Computed properties of TiNbCo4 (P4122)

TiNbCo4 was derived from TiCo2 (Fd-3m) by making a 1 + 1 superlattice of Ti and Nb (001) planes, then rearranging the Nb and Ti atoms into a pattern of space group P4122.

Method
r2SCAN: meta-GGA DFT (VASP), gave the structure
PBEsol: plane-wave DFT (VASP), relaxed for itself
PET-OMat-S: machine-learned potential, relaxed for itself
optPBE-vdW: plane-wave DFT (VASP), at the r2SCAN geometry

Computing times, on virtual CPUs of a shared Intel Xeon server
Method | k-points | One run
r2SCAN (VASP) | 5×5×5 | not given
r2SCAN (GPAW) | 5×5×5 | 66 min on 8 CPUs
PBEsol (VASP) | 5×5×5 | not given
optPBE-vdW (VASP) | 5×5×5 | not given
PET-OMat-S | n/a | under 1 s on 1 CPU
PBEsol+DMFT (w2dynamics) | 6×6×6 | not given
One run is the wall time to compute the 24-atom cell from scratch, at fixed geometry with those k-points, plus any analysis of its bands, orbitals and charges, which differs between methods. DMFT's k-points and times are for primitive cells, which can have fewer atoms, and one run covers its bands and all the iterations of its loop.

r2SCAN tends to overstate a metal's moments. optPBE-vdW is a nonlocal van der Waals functional whose exchange was fitted to molecular dimers. The density of states is a broadened average over interpolated bands, and can be 20% or more from the value at the Fermi level itself. The spins were started parallel, and another order may lie lower.

Structure
data_TiNbCo4
_symmetry_space_group_name_H-M 'P4122'
_symmetry_Int_Tables_number 91
_cell_length_a 6.728
_cell_length_b 6.728
_cell_length_c 6.727
_cell_angle_alpha 90
_cell_angle_beta 90
_cell_angle_gamma 90
loop_
_atom_site_label
_atom_site_fract_x
_atom_site_fract_y
_atom_site_fract_z
Nb1 0 0.2466 0
Ti1 0.5 0.7484 0
Co1 0.3772 0.1259 0.1265
Co2 0.6231 0.3769 0.125
Co3 0.1287 0.1287 0.375

Properties
Property | Method and value
Formation energy (eV/atom) | PBEsol gives −0.274, PET-OMat-S gives −0.233
Spin moment per atom (μB) | PBEsol gives 0.15, optPBE-vdW gives 0.24
Volume per atom (Å³) | PBEsol gives 11.94, PET-OMat-S gives 12.44
Bulk modulus (GPa) | PET-OMat-S gives 195
Density of states within 0.4 eV of E_F (states/eV per atom) | PBEsol gives 1.44, optPBE-vdW gives 1.57

Dynamical mean-field theory (PBEsol+DMFT in w2dynamics; U = 7.3 eV and J = 0.88 eV on Co d; U = 3 eV and J = 0.48 eV on Nb d; U = 3.7 eV and J = 0.57 eV on Ti d) describes the paramagnet at 600 K. Such results depend on U and J. The paramagnet is a Fermi liquid. It has a mass enhancement of 1.5 and no large unscreened d moment.

Stability
At 0 K, PET-OMat-S finds no imaginary vibration at the zone centre.